Crystal record: Hf3ScB8 (P6/mmm)

This crystal was modelled from HfB2 (P6/mmm) by replacing 25% of the Hf by Sc in an ordered pattern.

How was it computed?
PBEsol: plane-wave DFT (VASP), gave the structure

Computing times, on virtual CPUs of a shared server
Method | k-points | Work | Runs | Total CPU time
PBEsol (VASP) | 10×6×6 | 5 cells of 12 atoms, relaxed, some with phonons, elastic constants and thermal expansion | 218 | 70 h
This crystal was computed as one of a series. A total includes any relaxation, mostly from another method's geometry, and further runs for band edges, spin states, other properties or references, whose cells and meshes can differ.

The thermal expansion is from quasi-harmonic theory to first order, for the perfect crystal. Against 85 measured crystals, PBEsol's mean coefficient was typically 8% off in insulators and 12% in metals, mostly too low, and one time in ten a quarter off or more. The phonons were computed in supercells, with k-meshes of their own and a smearing of 0.3 eV. The heat capacity is that of harmonic phonons and any free electrons at the static lattice, with the work of expansion. Against 97 measured crystals, PBEsol's heat capacity was typically 1.5% off, and one time in ten 5% or more.

What does the calculation predict?
Method | Formation energy (eV/atom) | Volume per atom (Å³) | Mean linear thermal expansion coefficient at 300 K (10⁻⁶/K) | Heat capacity at constant pressure at 300 K (J/(K·mol of atoms))
PBEsol | −1.061 | 9.74 | 4.84 | 16.0

It has no band gap in PBEsol, and the states at the Fermi level are mainly Hf d, B p and Sc d.

What is known of its stability?
At 0 K, PBEsol finds no imaginary vibration at the zone centre. Its PBEsol energy of mixing from HfB2 and ScB2 in the P6/mmm structure is −18 meV/atom.

Where are the atoms?
The crystal is hexagonal, P6/mmm (No. 191), with a = 6.255 Å, c = 3.450 Å. Its sites are B 6m (0.1665, 0.3330, 1/2), 2d (1/3, 2/3, 1/2); Sc 1a (0, 0, 0); Hf 3f (0, 1/2, 0).